Relaxed structures: TiRuIrAl

One point defect at a time was put into TiRuIrAl: Ti-on-Al antisite; Ru-on-Ir antisite. The perfect cell has 32 atoms. Its lattice was held, and the atoms relaxed.

A neutral Ti-on-Al antisite in TiRuIrAl (P4mm), 32-atom cell, spin-polarized, relaxed in PBEsol (ABINIT):
{"group": "I4mm", "cell": {"a": 8.606, "c": 11.959}, "sites": [["Al", "2a", 0, 0, 0.2474], ["Al", "4b", 0, 0.5, 0.2473], ["Al", "8c", 0.2499, 0.2499, 0.7478], ["Ir", "8d", 0, 0.2507, 0.3737], ["Ir", "8d", 0, 0.2514, 0.8741], ["Ru", "8d", 0, 0.2494, 0.6248], ["Ru", "8d", 0, 0.2505, 0.1249], ["Ti", "2a", 0, 0, 0.0063], ["Ti", "2a", 0, 0, 0.4995], ["Ti", "2a", 0, 0, 0.7467], ["Ti", "4b", 0, 0.5, 0.0047], ["Ti", "8c", 0.2498, 0.2498, 0.0038]]}

A neutral Ru-on-Ir antisite in TiRuIrAl (P4mm), 32-atom cell, relaxed in PBEsol (ABINIT):
{"group": "I4mm", "cell": {"a": 8.606, "c": 11.959}, "sites": [["Al", "8d", 0, 0.2482, 0.7482], ["Al", "8d", 0, 0.25, 0.2475], ["Ir", "2a", 0, 0, 0.3736], ["Ir", "4b", 0, 0.5, 0.3736], ["Ir", "8c", 0.2496, 0.2496, 0.3735], ["Ru", "2a", 0, 0, 0.1251], ["Ru", "2a", 0, 0, 0.6234], ["Ru", "2a", 0, 0, 0.8745], ["Ru", "4b", 0, 0.5, 0.1247], ["Ru", "8c", 0.2499, 0.2499, 0.1243], ["Ti", "8d", 0, 0.248, 0.0035], ["Ti", "8d", 0, 0.2504, 0.5047]]}
